Relaxed structures: Si2CO6

In Si2CO6, every Si atom was replaced by Ge or Sn. Each began in the structure of Si2CO6, and the atoms and the lattice relaxed within its symmetry.

Si2CO6 (C2), relaxed in PBE+rVV10L (VASP):
{"group": "C2", "cell": {"a": 7.606, "b": 4.847, "c": 5.114, "beta": 90.97}, "sites": [["C", "2b", 0, 0.5222, 0.5], ["O", "4c", 0.0388, 0.356, 0.2855], ["O", "4c", 0.1434, 0.6909, 0.5614], ["O", "4c", 0.1859, 0.9548, 0.0228], ["Si", "4c", 0.2285, 0.2372, 0.1797]]}

Ge2CO6 (C2), relaxed in PBE (GPAW) (doubtful):
{"group": "C2", "cell": {"a": 7.808, "b": 5.018, "c": 5.357, "beta": 90.07}, "sites": [["C", "2b", 0, 0.5286, 0.5], ["Ge", "4c", 0.2282, 0.237, 0.1874], ["O", "4c", 0.0239, 0.3715, 0.2862], ["O", "4c", 0.1453, 0.6899, 0.534], ["O", "4c", 0.1687, 0.9373, 0.0379]]}

Ge2CO6 (C2), relaxed in PBE+rVV10L (VASP):
{"group": "C2", "cell": {"a": 7.74, "b": 4.954, "c": 5.319, "beta": 90.08}, "sites": [["C", "2b", 0, 0.5313, 0.5], ["Ge", "4c", 0.2271, 0.235, 0.1871], ["O", "4c", 0.0225, 0.3715, 0.2842], ["O", "4c", 0.1466, 0.6945, 0.5331], ["O", "4c", 0.169, 0.9333, 0.039]]}

Sn2CO6 (C2), relaxed in PBE (GPAW) (doubtful):
{"group": "C2", "cell": {"a": 8.038, "b": 5.112, "c": 5.946, "beta": 92.64}, "sites": [["C", "2b", 0, 0.4575, 0.5], ["O", "4c", 0.0145, 0.6102, 0.6961], ["O", "4c", 0.1431, 0.3, 0.4866], ["O", "4c", 0.1632, 0.0903, 0.9428], ["Sn", "4c", 0.2348, 0.7707, 0.7968]]}

Sn2CO6 (C2), relaxed in PBE+rVV10L (VASP) (doubtful: it relaxed to a cell whose proportions differ from the given one's by over 8%):
{"group": "C2", "cell": {"a": 7.843, "b": 4.675, "c": 6.103, "beta": 94.46}, "sites": [["C", "2b", 0, 0.428, 0.5], ["O", "4c", 0.0092, 0.598, 0.6907], ["O", "4c", 0.1449, 0.2504, 0.49], ["O", "4c", 0.1589, 0.14, 0.9338], ["Sn", "4c", 0.2357, 0.7976, 0.7876]]}

Ge2CO6 (C2), held on the lattice of Si2CO6, relaxed in PBE (GPAW) (doubtful):
{"group": "C2", "cell": {"a": 7.671, "b": 4.887, "c": 5.149, "beta": 90.96}, "sites": [["C", "2b", 0, 0.5344, 0.5], ["Ge", "4c", 0.2216, 0.2362, 0.1885], ["O", "4c", 0.0126, 0.3723, 0.2775], ["O", "4c", 0.1494, 0.6963, 0.5199], ["O", "4c", 0.1627, 0.928, 0.0377]]}

Ge2CO6 (C2), held on the lattice of Si2CO6, relaxed in PBE+rVV10L (VASP):
{"group": "C2", "cell": {"a": 7.606, "b": 4.848, "c": 5.113, "beta": 90.98}, "sites": [["C", "2b", 0, 0.5361, 0.5], ["Ge", "4c", 0.2206, 0.2341, 0.1878], ["O", "4c", 0.0117, 0.372, 0.2758], ["O", "4c", 0.1506, 0.6996, 0.5198], ["O", "4c", 0.1634, 0.9263, 0.0367]]}
